Relaxed structures: Ce2YScO6

Hydrostatic pressure was applied to Ce2YScO6. The atoms and the lattice relaxed at each pressure.

Ce2YScO6 (P3m1), at 2 GPa, spin-polarized, relaxed in PBEsol (VASP):
{"group": "P3m1", "cell": {"a": 3.669, "c": 11.423}, "sites": [["Ce", "1c", "2/3", "1/3", 0.1039], ["Ce", "1c", "2/3", "1/3", 0.6229], ["O", "1a", 0, 0, 0.1755], ["O", "1a", 0, 0, 0.692], ["O", "1b", "1/3", "2/3", 0.5042], ["O", "1b", "1/3", "2/3", 0.9946], ["O", "1c", "2/3", "1/3", 0.3271], ["O", "1c", "2/3", "1/3", 0.8419], ["Sc", "1a", 0, 0, 0.8685], ["Y", "1a", 0, 0, 0.3695]]}

Ce2YScO6 (P3m1), at 4 GPa, spin-polarized, relaxed in PBEsol (VASP):
{"group": "P3m1", "cell": {"a": 3.658, "c": 11.331}, "sites": [["Ce", "1c", "2/3", "1/3", 0.1037], ["Ce", "1c", "2/3", "1/3", 0.6229], ["O", "1a", 0, 0, 0.1753], ["O", "1a", 0, 0, 0.6918], ["O", "1b", "1/3", "2/3", 0.5036], ["O", "1b", "1/3", "2/3", 0.9941], ["O", "1c", "2/3", "1/3", 0.3268], ["O", "1c", "2/3", "1/3", 0.8422], ["Sc", "1a", 0, 0, 0.8694], ["Y", "1a", 0, 0, 0.3702]]}

Ce2YScO6 (P3m1), at 6 GPa, spin-polarized, relaxed in PBEsol (VASP):
{"group": "P3m1", "cell": {"a": 3.649, "c": 11.244}, "sites": [["Ce", "1c", "2/3", "1/3", 0.1036], ["Ce", "1c", "2/3", "1/3", 0.6229], ["O", "1a", 0, 0, 0.175], ["O", "1a", 0, 0, 0.6916], ["O", "1b", "1/3", "2/3", 0.5032], ["O", "1b", "1/3", "2/3", 0.9936], ["O", "1c", "2/3", "1/3", 0.3267], ["O", "1c", "2/3", "1/3", 0.8426], ["Sc", "1a", 0, 0, 0.8701], ["Y", "1a", 0, 0, 0.3708]]}

Ce2YScO6 (P3m1), at 8 GPa, spin-polarized, relaxed in PBEsol (VASP):
{"group": "P3m1", "cell": {"a": 3.64, "c": 11.166}, "sites": [["Ce", "1c", "2/3", "1/3", 0.1035], ["Ce", "1c", "2/3", "1/3", 0.6227], ["O", "1a", 0, 0, 0.1749], ["O", "1a", 0, 0, 0.6913], ["O", "1b", "1/3", "2/3", 0.5029], ["O", "1b", "1/3", "2/3", 0.9932], ["O", "1c", "2/3", "1/3", 0.3267], ["O", "1c", "2/3", "1/3", 0.8428], ["Sc", "1a", 0, 0, 0.8707], ["Y", "1a", 0, 0, 0.3714]]}
